Monoclinic Ga6AlBP4Sb4 from first principles

Ga6AlBP4Sb4 was modelled from Ga3AlP2Sb2 (R3m; itself made from GaSb by substitution) by replacing 50% of the Al by B in an ordered pattern.

How was it computed?
The geometry is from r2SCAN (VASP, 520 eV cutoff) under symmetry constraints. Single-point runs followed with the hybrid HSE06 (VASP).

Computing times, on virtual CPUs of a shared Intel Xeon server
Method | k-points | One run
r2SCAN (VASP) | 8×5×8 | 6.8 min on 16 CPUs
HSE06 (VASP) | 4×3×4 | 67 min on 16 CPUs
One run is the wall time to compute the 16-atom cell from scratch, at fixed geometry with those k-points, plus any analysis of its bands, orbitals and charges, which differs between methods.

Spin-orbit coupling is left out of the properties listed below, though the crystal holds Sb. The formation energy's elemental references include orthorhombic P.

Where are the atoms?
The crystal is monoclinic (Cm). Its primitive cell in POSCAR format:
Ga6AlBP4Sb4
1.0
2.0067 -3.4758 0
6.0671 3.5029 -0.0139
-2.0375 1.1408 13.1583
B Al P Ga Sb
1 1 4 6 4
Direct
0.6313 0.8758 0.2627
0.1313 0.3771 0.2626
0.4739 0.1586 0.9477
0.9668 0.6577 0.9336
0.7067 0.8997 0.4134
0.2197 0.4047 0.4395
0.9995 0.9941 0.9991
0.4964 0.5065 0.9928
0.3846 0.1274 0.7692
0.8774 0.6268 0.7548
0.7426 0.2376 0.4852
0.2391 0.751 0.4782
0.8431 0.2748 0.6862
0.3397 0.7879 0.6793
0.1008 0.0088 0.2016
0.5969 0.5614 0.1939

What does the calculation predict?
Property | Method and value
Band gap (eV) | r2SCAN gives 0.00, HSE06 gives 0.29
Formation energy (eV/atom) | r2SCAN gives −0.224
Volume per atom (Å³) | r2SCAN gives 23.12

It has no band gap in r2SCAN.

What is known of its stability?
At 0 K, the machine-learned potential PET-OMAD-S finds no imaginary vibration in a supercell of 64 atoms. Its r2SCAN energy of mixing from Ga3AlP2Sb2 and Ga3BP2Sb2 in the R3m structure is +3 meV/atom.